Relaxed structures from a DFT study of As on Y's site in Y2O3 (Ia-3)

They can include metastable forms and reference structures, such as a clean host or a free molecule. Learned potentials proposed many of the starting structures, and made any amorphous part.

A periodic cell (AsO48Y31, charge +2), relaxed in r2SCAN:
80
Lattice="0 0 -10.6087 0 10.6087 0 10.6087 0 0" pbc="T T T"
Y 7.978 2.258 -10.581
Y 2.648 2.986 -10.552
O 9.345 9.377 -9.863
O 3.85 1.387 -9.574
O 6.831 3.912 -9.576
O 1.489 6.749 -9.576
O 9.862 1.261 -9.378
O 6.354 6.828 -9.256
O 1.23 9.863 -9.35
O 1.037 3.853 -9.223
O 4.162 9.121 -9.241
O 6.749 1.033 -9.121
O 3.917 4.256 -9.115
O 9.239 6.447 -9.123
Y 0.031 7.981 -8.352
Y 5.329 2.664 -8.3
Y 2.985 0.059 -7.962
Y 7.62 5.329 -7.963
Y 8.349 10.576 -7.983
Y 2.312 5.332 -7.946
Y 0.059 2.648 -7.625
Y 5.278 7.959 -7.624
O 1.388 1.037 -6.759
O 9.252 4.252 -6.833
O 3.914 6.363 -6.785
O 9.572 9.118 -6.75
O 6.694 9.573 -6.835
O 4.255 1.496 -6.693
O 6.362 3.824 -6.697
O 1.035 6.833 -6.698
O 9.12 1.369 -6.451
O 1.495 3.918 -6.356
O 6.782 6.692 -6.366
O 3.779 9.252 -6.358
Y 5.302 0 -5.307
Y 10.607 0.001 -5.307
Y 2.665 2.312 -5.28
Y 7.959 2.987 -5.333
Y 5.302 5.303 -5.307
Y 10.607 5.304 -5.308
Y 2.648 7.622 -5.279
Y 7.942 8.295 -5.335
O 6.827 1.355 -4.257
O 9.112 6.69 -4.257
O 3.823 3.916 -4.248
O 1.485 9.239 -4.164
O 1.035 1.49 -3.862
O 9.572 3.775 -3.916
O 4.246 6.783 -3.918
O 6.352 9.113 -3.921
O 9.218 9.571 -3.855
O 3.911 1.036 -3.777
O 6.692 4.245 -3.83
O 1.354 6.355 -3.782
Y 5.329 2.65 -2.99
Y 10.549 7.96 -2.987
Y 2.986 5.28 -2.65
Y 8.295 5.275 -2.668
Y 7.621 10.55 -2.651
Y 2.257 0.03 -2.631
Y 10.574 2.627 -2.262
Y 5.276 7.944 -2.315
O 1.368 4.16 -1.492
O 6.69 6.353 -1.499
O 3.858 9.575 -1.492
O 6.444 1.488 -1.373
O 4.251 3.779 -1.359
O 9.568 6.756 -1.391
O 9.375 0.748 -1.263
O 0.745 9.348 -1.233
O 9.118 3.859 -1.036
O 3.776 6.696 -1.036
O 6.757 9.22 -1.04
O 1.259 1.231 -0.748
Y 7.959 7.623 -0.061
Y 5.304 -0.001 -0.003
As 10.606 0 -0.001
Y -0.001 5.305 -0.004
Y 5.303 5.303 -0.004
Y 2.626 8.351 -0.034

A periodic cell (AsO48Y31), relaxed in r2SCAN:
80
Lattice="0 0 -10.6087 0 10.6087 0 10.6087 0 0" pbc="T T T"
Y 2.664 2.995 -10.564
Y 0.013 5.293 -10.602
Y 7.961 7.613 -10.592
O 3.819 1.369 -9.566
O 6.8 3.908 -9.582
O 1.501 6.735 -9.559
O 9.014 9.12 -9.427
O 1.341 9.735 -9.332
O 1.072 3.832 -9.213
O 6.34 6.775 -9.231
O 4.222 9.089 -9.224
O 6.666 1.01 -9.129
O 9.464 1.629 -9.144
O 3.926 4.252 -9.119
O 9.258 6.308 -9.1
Y 5.335 2.64 -8.318
Y 10.568 7.972 -8.331
Y 3.01 0.027 -7.956
Y 8.344 0.026 -7.995
Y 7.622 5.276 -7.964
Y 2.312 5.321 -7.947
Y 10.6 2.654 -7.608
Y 5.327 7.952 -7.611
O 1.393 1.025 -6.793
O 9.238 4.271 -6.772
O 3.941 6.348 -6.792
O 6.699 9.568 -6.805
O 4.261 1.482 -6.704
O 6.358 3.793 -6.683
O 1.049 6.818 -6.685
O 9.624 9.128 -6.659
O 6.816 6.674 -6.353
O 3.804 9.232 -6.355
O 9.153 1.382 -6.286
O 1.517 3.944 -6.33
Y 0.001 0.009 -5.284
Y 2.668 2.314 -5.313
Y 7.975 2.994 -5.29
Y 0.01 5.314 -5.307
Y 5.324 5.295 -5.306
Y 2.663 7.605 -5.298
Y 7.973 8.311 -5.325
Y 5.33 10.603 -5.323
O 6.79 1.374 -4.277
O 3.83 3.914 -4.262
O 9.13 6.696 -4.253
O 1.519 9.222 -4.209
O 6.344 9.093 -3.952
O 1.095 1.498 -3.887
O 9.589 3.828 -3.917
O 4.265 6.775 -3.928
O 3.941 1.034 -3.821
O 6.701 4.261 -3.804
O 1.382 6.347 -3.787
O 9.237 9.55 -3.811
Y 5.326 2.642 -2.999
Y 10.582 7.949 -3.003
Y 7.612 0.002 -2.655
Y 3.006 5.274 -2.654
Y 2.356 10.606 -2.695
Y 8.315 5.309 -2.643
Y 10.58 2.655 -2.316
Y 5.328 7.936 -2.327
O 9.142 1.194 -1.676
O 1.409 4.204 -1.469
O 6.686 6.33 -1.503
O 3.918 9.532 -1.509
O 6.298 1.456 -1.383
O 4.257 3.783 -1.373
O 9.596 6.815 -1.367
O 1.008 9.198 -1.32
O 6.791 9.208 -1.051
O 9.131 3.967 -1.027
O 3.817 6.661 -1.049
O 1.454 1.206 -0.894
As 0.312 10.494 -0.123
Y 8.006 2.273 -0.022
Y 5.328 5.276 -0.009
Y 2.715 8.268 -0.014
Y 5.326 10.596 -0.003

A periodic cell (AsO48Y31, charge -2), relaxed in r2SCAN:
80
Lattice="0 0 -10.6087 0 10.6087 0 10.6087 0 0" pbc="T T T"
Y 7.948 7.616 -10.589
Y 5.333 10.598 -10.605
Y 2.611 2.973 -10.533
As 0.57 0.574 -10.036
O 3.904 1.401 -9.581
O 6.796 3.919 -9.581
O 1.488 6.697 -9.558
O 8.87 9.069 -9.315
O 9.489 1.572 -9.204
O 1.028 3.903 -9.208
O 6.32 6.77 -9.228
O 4.28 9.144 -9.217
O 6.699 1.052 -9.121
O 3.927 4.263 -9.093
O 9.225 6.29 -9.126
O 1.411 9.481 -9.03
Y 5.333 2.649 -8.312
Y 10.541 7.978 -8.314
Y 2.972 0.075 -7.997
Y 2.296 5.333 -7.96
Y 7.618 5.285 -7.969
Y 8.279 10.601 -7.955
Y 0.076 2.612 -7.636
Y 5.308 7.976 -7.618
O 9.237 4.252 -6.803
O 3.933 6.359 -6.798
O 6.672 9.574 -6.776
O 1.401 1.029 -6.705
O 4.263 1.516 -6.682
O 6.358 3.812 -6.676
O 1.027 6.796 -6.69
O 9.58 9.117 -6.623
O 6.801 6.679 -6.353
O 3.806 9.238 -6.357
O 9.144 1.392 -6.331
O 1.515 3.927 -6.346
Y 10.598 0.004 -5.276
Y 2.649 2.297 -5.275
Y 7.976 2.991 -5.302
Y 5.307 5.308 -5.302
Y 10.602 5.302 -5.326
Y 2.64 7.619 -5.325
Y 7.96 8.301 -5.296
Y 5.282 10.602 -5.307
O 6.77 1.381 -4.289
O 3.812 3.934 -4.251
O 9.1 6.663 -4.282
O 1.483 9.226 -4.319
O 1.051 1.489 -3.911
O 9.572 3.833 -3.938
O 4.255 6.801 -3.93
O 6.327 9.101 -3.946
O 3.919 1.028 -3.812
O 6.679 4.256 -3.809
O 1.38 6.321 -3.839
O 9.22 9.545 -3.793
Y 5.284 2.641 -2.99
Y 0.019 7.948 -2.993
Y 7.616 0.02 -2.661
Y 2.991 5.308 -2.633
Y 8.3 5.313 -2.649
Y 2.293 10.542 -2.63
Y 10.601 2.655 -2.33
Y 5.312 7.961 -2.308
O 9.069 1.293 -1.738
O 1.391 4.279 -1.465
O 6.662 6.328 -1.509
O 1.294 8.871 -1.539
O 3.985 9.581 -1.492
O 6.29 1.484 -1.383
O 4.251 3.806 -1.371
O 9.544 6.816 -1.39
O 1.569 1.409 -1.122
O 6.816 9.22 -1.064
O 9.116 3.986 -1.03
O 3.832 6.672 -1.035
Y 7.978 2.294 -0.068
Y 0.003 5.333 -0.011
Y 5.302 5.283 -0.007
Y 2.653 8.28 -0.006

A periodic cell (AsO48Y31, charge -1, atomic moments summing to 0.6 μB), relaxed in r2SCAN:
80
Lattice="0 0 -10.6087 0 10.6087 0 10.6087 0 0" pbc="T T T"
Y 2.651 3.007 -10.577
Y 7.965 7.63 -10.591
Y 5.321 10.602 -10.604
As 0.375 0.378 -10.232
O 3.84 1.391 -9.566
O 6.798 3.922 -9.574
O 1.492 6.694 -9.554
O 8.947 9.117 -9.363
O 9.555 1.513 -9.237
O 1.043 3.84 -9.218
O 6.338 6.784 -9.228
O 4.266 9.134 -9.213
O 6.696 1.055 -9.117
O 3.928 4.265 -9.109
O 9.235 6.301 -9.117
O 1.375 9.549 -9.092
Y 5.324 2.653 -8.307
Y 10.555 7.969 -8.312
Y 3.006 0.031 -7.957
Y 2.301 5.324 -7.956
Y 7.615 5.294 -7.965
Y 8.281 10.592 -7.948
Y 0.032 2.652 -7.601
Y 5.313 7.963 -7.613
O 1.39 1.044 -6.768
O 9.236 4.256 -6.796
O 3.931 6.352 -6.798
O 6.676 9.568 -6.779
O 4.265 1.5 -6.68
O 6.351 3.812 -6.678
O 1.035 6.798 -6.687
O 9.582 9.116 -6.632
O 3.813 9.236 -6.353
O 9.133 1.396 -6.344
O 1.499 3.929 -6.343
O 6.803 6.68 -6.35
Y 10.602 0.004 -5.288
Y 2.653 2.301 -5.285
Y 7.963 2.996 -5.297
Y 5.31 5.31 -5.299
Y 10.603 5.317 -5.308
Y 2.644 7.616 -5.316
Y 7.964 8.302 -5.291
Y 5.301 10.603 -5.292
O 6.784 1.381 -4.271
O 3.812 3.932 -4.258
O 9.107 6.675 -4.266
O 1.492 9.236 -4.307
O 1.054 1.493 -3.913
O 9.567 3.83 -3.933
O 4.258 6.803 -3.929
O 6.343 9.107 -3.934
O 3.922 1.035 -3.811
O 6.68 4.259 -3.806
O 1.38 6.339 -3.825
O 9.23 9.561 -3.798
Y 5.293 2.644 -2.994
Y 0.017 7.965 -2.979
Y 7.63 0.018 -2.644
Y 2.995 5.312 -2.646
Y 8.301 5.319 -2.645
Y 2.296 10.555 -2.639
Y 10.591 2.661 -2.328
Y 5.318 7.965 -2.307
O 9.116 1.246 -1.661
O 1.395 4.266 -1.475
O 6.675 6.343 -1.502
O 1.245 8.948 -1.492
O 3.975 9.583 -1.493
O 6.302 1.493 -1.373
O 4.256 3.813 -1.373
O 9.56 6.811 -1.379
O 1.511 1.375 -1.056
O 9.115 3.976 -1.027
O 3.83 6.676 -1.042
O 6.811 9.23 -1.049
Y 7.969 2.297 -0.055
Y 0.004 5.321 -0.007
Y 5.317 5.301 -0.006
Y 2.66 8.281 -0.016

A periodic cell (AsO48Y31, charge +1, atomic moments summing to 0.9 μB), relaxed in r2SCAN:
80
Lattice="0 0 -10.6087 0 10.6087 0 10.6087 0 0" pbc="T T T"
Y 2.646 2.986 -10.575
As 10.578 0.053 -10.545
O 9.21 9.315 -9.702
O 3.841 1.389 -9.572
O 6.815 3.92 -9.576
O 1.492 6.731 -9.573
O 9.808 1.313 -9.355
O 6.353 6.817 -9.254
O 1.256 9.783 -9.272
O 1.035 3.837 -9.23
O 4.205 9.132 -9.234
O 6.742 1.048 -9.119
O 3.917 4.257 -9.121
O 9.238 6.402 -9.128
Y 0.012 7.981 -8.35
Y 5.32 2.661 -8.304
Y 2.992 0.04 -7.969
Y 2.305 5.326 -7.957
Y 7.619 5.324 -7.967
Y 8.324 10.572 -7.966
Y 0.052 2.652 -7.615
Y 5.285 7.958 -7.628
O 1.389 1.041 -6.772
O 9.244 4.249 -6.83
O 3.918 6.353 -6.801
O 6.688 9.568 -6.824
O 4.257 1.493 -6.69
O 6.357 3.82 -6.697
O 1.032 6.818 -6.703
O 9.569 9.11 -6.722
O 9.12 1.379 -6.431
O 1.494 3.916 -6.358
O 6.785 6.687 -6.366
O 3.794 9.241 -6.364
Y 2.657 2.3 -5.28
Y 7.959 2.987 -5.325
Y 5.302 5.304 -5.31
Y 10.604 5.303 -5.313
Y 2.647 7.614 -5.303
Y 7.949 8.291 -5.321
Y 5.297 10.601 -5.302
Y 10.606 10.606 -5.308
O 6.815 1.361 -4.263
O 3.817 3.917 -4.259
O 9.101 6.669 -4.276
O 1.487 9.239 -4.259
O 1.035 1.482 -3.873
O 9.57 3.779 -3.923
O 4.251 6.789 -3.928
O 6.351 9.107 -3.929
O 3.915 1.032 -3.794
O 6.685 4.247 -3.829
O 1.367 6.339 -3.813
O 9.223 9.568 -3.839
Y 5.313 2.645 -2.998
Y 10.592 7.956 -3.002
Y 2.989 5.289 -2.656
Y 8.297 5.283 -2.669
Y 7.62 10.57 -2.651
Y 2.254 10.59 -2.624
Y 10.578 2.622 -2.271
Y 5.289 7.949 -2.316
O 1.374 4.191 -1.496
O 6.684 6.346 -1.506
O 3.919 9.587 -1.5
O 9.284 0.907 -1.364
O 6.396 1.496 -1.376
O 4.251 3.787 -1.37
O 9.561 6.765 -1.399
O 1.022 9.106 -1.397
O 9.116 3.89 -1.034
O 3.793 6.687 -1.046
O 6.777 9.223 -1.046
O 1.322 1.268 -0.83
Y 7.962 2.276 0.001
Y 0.005 5.313 -0.015
Y 5.302 5.306 -0.011
Y 7.963 7.617 -0.049
Y 2.63 8.335 -0.049
Y 5.305 10.603 -0.003

A periodic cell (AsO48Y31, charge +2), relaxed in r2SCAN:
80
Lattice="0 0 -10.6087 0 10.6087 0 10.6087 0 0" pbc="T T T"
Y 0.034 0.066 -10.603
Y 2.599 3.003 -10.6
Y 7.971 7.633 -10.601
Y 2.69 8.338 -10.58
O 6.782 3.93 -9.557
O 9.215 9.252 -9.558
O 1.499 6.741 -9.549
O 3.467 1.218 -9.279
O 9.562 1.506 -9.23
O 1.024 3.848 -9.242
O 6.298 6.851 -9.239
O 6.657 1.057 -9.118
O 3.915 4.209 -9.114
O 9.222 6.379 -9.091
O 4.203 9.343 -9.091
O 1.635 9.727 -8.909
Y 5.292 2.641 -8.284
Y 0.022 7.952 -8.275
Y 8.311 0 -7.958
Y 2.308 5.304 -7.959
Y 7.604 5.304 -7.96
As 2.977 10.606 -7.958
Y 0.021 2.658 -7.644
Y 5.291 7.966 -7.636
O 1.638 0.88 -7.008
O 4.202 1.269 -6.825
O 9.222 4.232 -6.827
O 3.915 6.398 -6.803
O 6.654 9.55 -6.801
O 6.298 3.758 -6.68
O 1.025 6.761 -6.677
O 9.562 9.103 -6.687
O 3.471 9.392 -6.635
O 9.216 1.358 -6.358
O 1.499 3.867 -6.37
O 6.781 6.678 -6.363
Y 2.691 2.273 -5.337
Y 7.972 2.978 -5.317
Y 5.298 5.315 -5.303
Y 10.602 5.276 -5.302
Y 2.599 7.604 -5.317
Y 7.96 8.28 -5.307
Y 0.035 10.543 -5.315
Y 5.328 10.6 -5.308
O 6.786 1.348 -4.305
O 3.807 3.908 -4.285
O 9.128 6.681 -4.257
O 1.514 9.212 -4.224
O 1.068 1.488 -4.012
O 3.943 1.026 -3.851
O 9.556 3.796 -3.937
O 4.246 6.825 -3.942
O 6.341 9.112 -3.93
O 6.682 4.253 -3.828
O 1.382 6.341 -3.829
O 9.257 9.574 -3.827
Y 5.303 2.659 -3.007
Y 0.007 7.948 -2.969
Y 2.328 -0.001 -2.655
Y 7.626 0.001 -2.654
Y 2.999 5.306 -2.655
Y 8.291 5.304 -2.655
Y 0.006 2.66 -2.339
Y 5.303 7.952 -2.303
O 9.258 1.033 -1.482
O 1.382 4.267 -1.482
O 6.682 6.357 -1.483
O 3.943 9.585 -1.457
O 6.339 1.498 -1.38
O 4.244 3.785 -1.368
O 9.553 6.813 -1.372
O 1.067 9.12 -1.296
O 1.514 1.396 -1.085
O 9.129 3.928 -1.052
O 3.808 6.703 -1.023
O 6.785 9.262 -1.003
Y 5.329 0.011 -0.001
Y 7.96 2.327 -0.004
Y 5.298 5.293 -0.006
Y 10.601 5.333 -0.008

A periodic cell (AsO48Y31), relaxed in r2SCAN:
80
Lattice="0 0 -10.6087 0 10.6087 0 10.6087 0 0" pbc="T T T"
Y 0.016 0.032 -10.591
Y 5.297 0.005 -10.589
Y 7.952 2.298 -10.603
Y 2.7 8.293 -10.587
O 4.008 1.56 -9.841
O 6.797 3.924 -9.582
O 1.485 6.697 -9.549
O 9.172 9.227 -9.548
O 4.357 9.003 -9.346
O 9.582 1.485 -9.21
O 1.034 3.812 -9.227
O 6.367 6.795 -9.221
O 6.725 1.025 -9.104
O 3.92 4.318 -9.113
O 9.236 6.341 -9.111
O 1.477 9.581 -8.876
Y 5.272 2.618 -8.337
Y 10.592 7.917 -8.259
Y 2.302 5.295 -7.957
Y 7.601 5.295 -7.965
Y 8.31 10.597 -7.943
As 2.774 10.539 -7.845
Y 5.277 7.972 -7.67
Y 0.012 2.648 -7.617
O 1.478 0.845 -6.825
O 9.247 4.236 -6.822
O 3.9 6.401 -6.797
O 6.629 9.566 -6.804
O 6.364 3.837 -6.7
O 1.017 6.758 -6.662
O 9.544 9.088 -6.656
O 4.337 1.629 -6.586
O 3.508 9.359 -6.529
O 1.485 3.871 -6.352
O 6.781 6.688 -6.358
O 9.172 1.364 -6.338
Y 5.277 0.056 -5.343
Y 2.69 2.306 -5.29
Y 7.941 2.992 -5.328
Y 5.295 5.305 -5.332
Y 10.592 5.276 -5.291
Y 2.602 7.606 -5.302
Y 7.917 8.288 -5.299
Y 10.596 10.562 -5.259
O 6.78 1.37 -4.304
O 3.799 3.938 -4.267
O 9.106 6.673 -4.253
O 1.486 9.214 -4.215
O 4.246 6.829 -3.953
O 1.032 1.479 -3.944
O 9.547 3.791 -3.93
O 6.314 9.136 -3.948
O 3.92 1.037 -3.791
O 6.676 4.264 -3.83
O 1.364 6.351 -3.825
O 9.225 9.546 -3.797
Y 5.309 2.66 -2.992
Y 10.599 7.945 -2.964
Y 7.602 0.003 -2.657
Y 3.003 5.325 -2.662
Y 2.309 0 -2.622
Y 8.289 5.29 -2.648
Y 0 2.649 -2.309
Y 5.304 7.972 -2.312
O 9.258 1.01 -1.469
O 1.367 4.284 -1.528
O 6.687 6.354 -1.497
O 3.923 9.561 -1.513
O 6.396 1.505 -1.413
O 4.276 3.867 -1.417
O 9.559 6.785 -1.37
O 1.037 9.117 -1.307
O 6.832 9.225 -1.075
O 1.485 1.393 -1.038
O 9.121 3.913 -1.043
O 3.805 6.694 -1.05
Y 2.681 3.031 -0.027
Y -0.001 5.299 -0.001
Y 5.311 5.313 -0.004
Y 7.961 7.621 -0.001

A periodic cell (AsO48Y31, charge -2), relaxed in r2SCAN:
80
Lattice="0 0 -10.6087 0 10.6087 0 10.6087 0 0" pbc="T T T"
Y 0.051 0.095 -10.562
Y 2.61 2.967 -10.568
Y 5.275 5.312 -10.586
Y 7.935 7.619 -10.593
Y 2.699 8.306 -10.59
Y 5.317 10.56 -10.574
O 4.08 1.557 -9.904
O 6.781 3.923 -9.582
O 1.477 6.723 -9.569
O 9.129 9.241 -9.559
O 4.421 8.895 -9.41
O 9.501 1.528 -9.236
O 0.977 3.909 -9.234
O 6.38 6.76 -9.211
O 6.713 1.016 -9.107
O 3.887 4.283 -9.101
O 9.235 6.359 -9.111
O 1.35 9.572 -9.058
As 2.303 0.491 -8.336
Y 5.276 2.605 -8.334
Y 10.59 7.946 -8.283
Y 8.307 0.002 -7.956
Y 2.281 5.316 -7.96
Y 7.599 5.301 -7.96
Y 0.038 2.621 -7.666
Y 5.24 8.012 -7.593
O 9.254 4.259 -6.816
O 3.898 6.309 -6.798
O 6.708 9.58 -6.815
O 1.326 0.96 -6.742
O 6.387 3.839 -6.707
O 1.016 6.785 -6.674
O 9.561 9.1 -6.666
O 4.373 1.72 -6.553
O 1.497 3.896 -6.36
O 9.124 1.374 -6.347
O 6.782 6.683 -6.337
O 4.003 9.057 -6.075
Y 5.266 0.03 -5.376
Y 2.689 2.296 -5.307
Y 7.949 2.995 -5.33
Y 5.286 5.278 -5.33
Y 10.604 5.287 -5.309
Y 2.669 7.602 -5.288
Y 7.92 8.298 -5.302
Y 10.578 10.58 -5.261
O 6.821 1.39 -4.257
O 9.109 6.678 -4.265
O 3.79 3.917 -4.249
O 1.465 9.209 -4.239
O 1.017 1.486 -3.944
O 9.549 3.812 -3.935
O 4.266 6.745 -3.906
O 6.364 9.124 -3.921
O 3.92 1.044 -3.789
O 6.671 4.26 -3.818
O 1.356 6.327 -3.784
O 9.225 9.547 -3.795
Y 5.298 2.638 -2.98
Y 10.606 7.956 -2.973
Y 7.606 0.002 -2.657
Y 8.277 5.309 -2.659
Y 2.308 10.601 -2.658
Y 2.999 5.287 -2.637
Y 10.599 2.658 -2.324
Y 5.303 7.958 -2.328
O 9.245 1.053 -1.491
O 1.351 4.269 -1.497
O 6.666 6.339 -1.489
O 3.924 9.553 -1.534
O 6.383 1.478 -1.407
O 4.26 3.839 -1.389
O 9.533 6.811 -1.381
O 1.035 9.137 -1.348
O 1.486 1.401 -1.123
O 9.097 3.939 -1.055
O 6.831 9.208 -1.078
O 3.785 6.681 -1.049
Y 7.924 2.309 -0.013
Y 10.596 5.331 -0.015

A periodic cell (AsO48Y31, charge -4), relaxed in r2SCAN:
80
Lattice="0 0 -10.6087 0 10.6087 0 10.6087 0 0" pbc="T T T"
Y 2.675 2.974 -10.587
Y 0.024 5.305 -10.6
Y 5.307 5.312 -10.58
Y 7.976 7.614 -10.593
Y 5.291 10.555 -10.559
Y 0.046 0.086 -10.493
O 4.088 1.567 -9.883
O 6.784 3.926 -9.566
O 1.555 6.58 -9.615
O 9.082 9.252 -9.568
O 1.286 9.226 -9.477
O 4.429 8.858 -9.433
O 9.41 1.647 -9.28
O 1.039 3.817 -9.232
O 6.413 6.758 -9.218
O 6.695 0.999 -9.099
O 3.931 4.288 -9.099
O 9.265 6.343 -9.115
Y 5.26 2.574 -8.312
Y 0.021 8.009 -8.255
As 1.554 0.001 -7.963
Y 8.339 0 -7.957
Y 2.311 5.302 -7.959
Y 7.622 5.306 -7.958
Y 0.027 2.601 -7.657
Y 5.265 8.037 -7.608
O 9.262 4.267 -6.8
O 3.931 6.323 -6.819
O 6.695 9.611 -6.814
O 6.414 3.85 -6.704
O 1.039 6.79 -6.688
O 9.408 8.961 -6.634
O 4.428 1.748 -6.485
O 1.294 1.373 -6.443
O 6.783 6.682 -6.351
O 9.085 1.362 -6.346
O 1.548 4.022 -6.305
O 4.086 9.042 -6.042
Y 5.289 0.05 -5.359
Y 0.045 10.524 -5.422
Y 7.975 2.998 -5.322
Y 0.023 5.305 -5.318
Y 5.307 5.295 -5.34
Y 2.674 7.636 -5.331
Y 7.893 8.286 -5.277
Y 2.715 2.353 -5.246
O 9.099 6.667 -4.259
O 1.493 9.211 -4.276
O 6.848 1.408 -4.235
O 3.855 3.969 -4.212
O 9.58 3.811 -3.928
O 4.291 6.773 -3.927
O 6.359 9.16 -3.895
O 3.947 1.071 -3.751
O 1.042 1.462 -3.827
O 6.705 4.277 -3.819
O 1.38 6.346 -3.798
O 9.235 9.554 -3.82
Y 5.335 2.646 -2.978
Y 0.005 7.982 -3.009
Y 7.64 0.004 -2.654
Y 3.015 5.307 -2.657
Y 8.321 5.305 -2.655
Y 2.286 10.606 -2.654
Y 0.002 2.627 -2.299
Y 5.334 7.965 -2.33
O 3.948 9.539 -1.558
O 9.236 1.054 -1.485
O 1.382 4.262 -1.513
O 6.706 6.334 -1.49
O 1.044 9.145 -1.48
O 6.358 1.452 -1.412
O 4.289 3.841 -1.386
O 9.581 6.799 -1.38
O 3.857 6.641 -1.098
O 6.852 9.201 -1.078
O 1.494 1.398 -1.035
O 9.098 3.941 -1.049
Y 2.716 8.255 -0.065
Y 7.894 2.322 -0.032

A periodic cell (AsO48Y31, charge -3, atomic moments summing to 0.6 μB), relaxed in r2SCAN:
80
Lattice="0 0 -10.6087 0 10.6087 0 10.6087 0 0" pbc="T T T"
Y 2.563 3 -10.565
Y 5.256 5.304 -10.59
Y 7.916 7.614 -10.596
Y 2.658 8.32 -10.557
Y 5.304 10.541 -10.578
Y 0.085 0.053 -10.522
O 4.059 1.567 -9.985
O 6.758 3.906 -9.576
O 1.484 6.657 -9.593
O 9.059 9.242 -9.558
O 4.441 8.873 -9.417
O 9.502 1.514 -9.226
O 0.913 3.94 -9.242
O 6.37 6.745 -9.212
O 1.257 9.394 -9.196
O 6.681 1.016 -9.094
O 3.878 4.296 -9.111
O 9.211 6.348 -9.145
As 2.5 0.911 -8.364
Y 5.23 2.589 -8.308
Y 10.585 7.945 -8.305
Y 8.292 0.001 -7.953
Y 2.264 5.308 -7.965
Y 7.593 5.299 -7.969
Y 0.055 2.623 -7.667
Y 5.235 8.013 -7.593
O 9.245 4.265 -6.814
O 3.892 6.308 -6.805
O 6.706 9.572 -6.801
O 1.326 1.01 -6.716
O 6.385 3.868 -6.726
O 1.012 6.78 -6.678
O 9.553 9.104 -6.67
O 4.574 1.787 -6.384
O 9.109 1.377 -6.348
O 1.496 3.912 -6.335
O 6.777 6.686 -6.339
O 4.005 9.066 -6.075
Y 5.293 0.01 -5.327
Y 2.713 2.277 -5.338
Y 7.929 2.991 -5.343
Y 5.275 5.274 -5.337
Y 10.599 5.282 -5.314
Y 2.661 7.607 -5.306
Y 7.93 8.297 -5.305
Y 10.597 10.593 -5.294
O 9.101 6.671 -4.275
O 1.468 9.214 -4.262
O 6.852 1.381 -4.218
O 3.779 3.921 -4.247
O 1.022 1.49 -3.936
O 9.529 3.807 -3.941
O 4.256 6.748 -3.915
O 6.377 9.103 -3.906
O 3.917 1.033 -3.763
O 6.658 4.258 -3.828
O 1.35 6.334 -3.795
O 9.23 9.553 -3.807
Y 5.29 2.629 -2.979
Y 10.603 7.964 -2.992
Y 8.265 5.308 -2.669
Y 2.291 10.605 -2.653
Y 2.987 5.289 -2.643
Y 7.622 10.601 -2.639
Y 10.579 2.64 -2.326
Y 5.279 7.951 -2.319
O 9.236 1.045 -1.479
O 1.33 4.267 -1.516
O 6.65 6.331 -1.496
O 3.911 9.55 -1.532
O 6.38 1.471 -1.396
O 4.253 3.843 -1.401
O 9.511 6.822 -1.403
O 1.025 9.139 -1.404
O 1.465 1.405 -1.116
O 9.068 3.935 -1.065
O 3.777 6.672 -1.059
O 6.809 9.201 -1.079
Y 7.918 2.298 0
Y 10.578 5.343 -0.034

A periodic cell (AsO48Y31, charge -1, atomic moments summing to 0.6 μB), relaxed in r2SCAN:
80
Lattice="0 0 -10.6087 0 10.6087 0 10.6087 0 0" pbc="T T T"
Y 5.29 5.317 -10.596
Y 7.939 7.613 -10.6
Y 2.7 8.304 -10.601
Y 5.325 10.574 -10.58
O 4.053 1.543 -9.87
O 6.791 3.929 -9.584
O 1.48 6.727 -9.555
O 9.142 9.229 -9.566
O 4.354 8.978 -9.36
O 9.566 1.508 -9.242
O 1.01 3.85 -9.237
O 6.364 6.78 -9.222
O 6.731 1.029 -9.109
O 3.899 4.29 -9.115
O 9.235 6.348 -9.106
O 1.352 9.641 -9.014
Y 5.281 2.617 -8.336
Y 10.584 7.929 -8.273
As 2.436 0.313 -8.171
Y 2.29 5.306 -7.956
Y 7.582 5.313 -7.96
Y 8.319 10.607 -7.955
Y 10.589 2.678 -7.636
Y 5.245 8.017 -7.6
O 1.326 0.932 -6.809
O 9.235 4.268 -6.814
O 3.897 6.319 -6.801
O 6.706 9.586 -6.816
O 6.368 3.83 -6.702
O 1.02 6.782 -6.673
O 9.565 9.102 -6.664
O 4.29 1.653 -6.623
O 1.475 3.887 -6.359
O 9.136 1.383 -6.346
O 6.776 6.688 -6.34
O 3.965 9.085 -6.117
Y 5.262 0.027 -5.378
Y 2.683 2.308 -5.301
Y 7.94 3 -5.318
Y 5.286 5.29 -5.33
Y 10.601 5.298 -5.299
Y 2.666 7.605 -5.287
Y 7.917 8.298 -5.307
Y 10.567 10.575 -5.247
O 6.805 1.395 -4.271
O 3.79 3.92 -4.261
O 9.105 6.679 -4.259
O 1.464 9.218 -4.236
O 1.025 1.487 -3.945
O 9.553 3.81 -3.932
O 4.266 6.757 -3.91
O 6.354 9.129 -3.93
O 3.916 1.054 -3.797
O 6.673 4.266 -3.821
O 1.356 6.329 -3.79
O 9.22 9.549 -3.794
Y 5.305 2.646 -2.988
Y 10.605 7.946 -2.979
Y 7.59 0.007 -2.67
Y 8.283 5.301 -2.653
Y 2.314 10.604 -2.653
Y 3.003 5.304 -2.647
Y 10.604 2.661 -2.32
Y 5.305 7.964 -2.329
O 9.237 1.044 -1.504
O 1.362 4.271 -1.506
O 6.674 6.346 -1.494
O 3.927 9.558 -1.527
O 6.383 1.491 -1.405
O 4.265 3.848 -1.401
O 9.547 6.798 -1.375
O 1.034 9.123 -1.343
O 1.479 1.387 -1.069
O 6.833 9.213 -1.077
O 9.115 3.931 -1.047
O 3.794 6.691 -1.043
Y 10.592 0.038 -0.03
Y 7.935 2.311 -0.01
Y 2.66 3.002 -0.007
Y 10.607 5.32 -0.009
